Relaxed structures: AgInPBr

Hydrostatic pressure was applied to AgInPBr. The atoms and the lattice relaxed at each pressure.

AgInPBr (P2/m), at 1.5 GPa, relaxed in PBEsol:
{"group": "P2/m", "cell": {"a": 6.819, "b": 3.871, "c": 9.658, "beta": 93.52}, "sites": [["Ag", "1b", 0, 0.5, 0], ["Ag", "2m", 0.2218, 0, 0.317], ["Br", "1f", 0, 0.5, 0.5], ["Br", "2m", 0.1476, 0, 0.8122], ["In", "1d", 0.5, 0, 0], ["In", "2n", 0.3815, 0.5, 0.6599], ["P", "1g", 0.5, 0, 0.5], ["P", "2n", 0.333, 0.5, 0.1454]]}

AgInPBr (P2/m), at 3 GPa, relaxed in PBEsol:
{"group": "P2/m", "cell": {"a": 6.771, "b": 3.838, "c": 9.599, "beta": 93.01}, "sites": [["Ag", "1b", 0, 0.5, 0], ["Ag", "2m", 0.219, 0, 0.3197], ["Br", "1f", 0, 0.5, 0.5], ["Br", "2m", 0.1484, 0, 0.8121], ["In", "1d", 0.5, 0, 0], ["In", "2n", 0.3829, 0.5, 0.6615], ["P", "1g", 0.5, 0, 0.5], ["P", "2n", 0.3301, 0.5, 0.1457]]}

AgInPBr (P2/m), at 6 GPa, relaxed in PBEsol:
{"group": "P2/m", "cell": {"a": 6.691, "b": 3.786, "c": 9.494, "beta": 92.39}, "sites": [["Ag", "1b", 0, 0.5, 0], ["Ag", "2m", 0.2157, 0, 0.3227], ["Br", "1f", 0, 0.5, 0.5], ["Br", "2m", 0.149, 0, 0.8121], ["In", "1d", 0.5, 0, 0], ["In", "2n", 0.3838, 0.5, 0.6634], ["P", "1g", 0.5, 0, 0.5], ["P", "2n", 0.3266, 0.5, 0.1463]]}
